Relaxed structures: AgAlSeS

Biaxial strain was applied to AgAlSeS in the (001) plane. Positive strain is tensile. Indices refer to the conventional cell of the ordered crystal (I212121). The atoms and the rest of the lattice relaxed, so that the only stress is the imposed one.

AgAlSeS (I212121), -1% biaxial strain in the (001) plane, relaxed in PBEsol (GPAW):
{"group": "I2_12_12_1", "cell": {"a": 5.628, "b": 5.785, "c": 10.902}, "sites": [["Ag", "4c", 0, 0.25, 0.6072], ["Al", "4c", 0, 0.25, 0.1217], ["S", "4b", 0.25, 0.0433, 0], ["Se", "4a", 0.229, 0.5, 0.25]]}

AgAlSeS (I212121), -2% biaxial strain in the (001) plane, relaxed in PBEsol (GPAW):
{"group": "I2_12_12_1", "cell": {"a": 5.572, "b": 5.726, "c": 11.057}, "sites": [["Ag", "4c", 0, 0.25, 0.3929], ["Al", "4c", 0, 0.25, 0.878], ["S", "4b", 0.25, 0.4567, 0], ["Se", "4a", 0.2301, 0, 0.75]]}

AgAlSeS (I212121), -3% biaxial strain in the (001) plane, relaxed in PBEsol (GPAW):
{"group": "I2_12_12_1", "cell": {"a": 5.515, "b": 5.668, "c": 11.211}, "sites": [["Ag", "4c", 0, 0.25, 0.3929], ["Al", "4c", 0, 0.25, 0.8778], ["S", "4b", 0.25, 0.4567, 0], ["Se", "4a", 0.2311, 0, 0.75]]}

AgAlSeS (I212121), -3% biaxial strain in the (001) plane, other dimensions held, relaxed in PBEsol (GPAW):
{"group": "I2_12_12_1", "cell": {"a": 5.515, "b": 5.668, "c": 10.745}, "sites": [["Ag", "4c", 0, 0.25, 0.6041], ["Al", "4c", 0, 0.25, 0.1232], ["S", "4b", 0.25, 0.0441, 0], ["Se", "4a", 0.234, 0.5, 0.25]]}
